Monoclinic RuMoWTiO8 from first principles

This crystal was derived from HfW2TiO8 (P2/m; itself made from TiO2 by substitution) by replacing 50% of the W by Mo in an ordered pattern, then replacing Hf by Ru.

Method
We optimised the atoms and lattice with plane-wave PBEsol in VASP, keeping the symmetry. For comparison we relaxed it with the machine-learned potential PET-OMat-S.

Computing times, on virtual CPUs of a shared server
Method | k-points | One run
PBEsol (VASP) | 6×10×3 | 2.6 min on 8 CPUs
PET-OMat-S | n/a | under 1 s on 1 CPU
One run is the wall time to compute the 12-atom cell from scratch, at fixed geometry with those k-points, plus any analysis of its bands, orbitals and charges, which differs between methods.

The density of states is a broadened average over interpolated bands, and can be 20% or more from the value at the Fermi level itself. PBEsol often misses the gap of magnetic compounds like this one. The spins were started parallel, and another order may lie lower.

Properties
Property | PBEsol | PET-OMat-S
Formation energy (eV/atom) | −2.082 | n/a
Spin moment per atom (μB) | 0.03 | n/a
Volume per atom (Å³) | 10.74 | 11.55
Density of states within 0.4 eV of E_F (states/eV per atom) | 0.43 | n/a

It has no band gap in PBEsol.

Stability
At 0 K, PET-OMat-S finds it unstable, with imaginary vibration at the zone centre (down to 69i cm⁻¹).

Structure
The crystal is monoclinic (Pm). Its primitive cell in extended XYZ format, in Å:
12
Lattice="4.7682 0 0.0115 0 2.847 0 -0.2178 0 9.4907" pbc="T T T"
O 1.249 1.423 3.724
O 3.663 0 3.337
O 0.885 0 6.169
O 3.272 1.423 5.771
O 1.298 1.423 8.537
O 3.657 0 8.183
O 0.894 0 1.332
O 3.277 1.423 0.997
Ti 2.187 0 9.453
Ru 2.274 0 4.779
Mo 4.599 1.423 7.09
W 4.707 1.423 2.4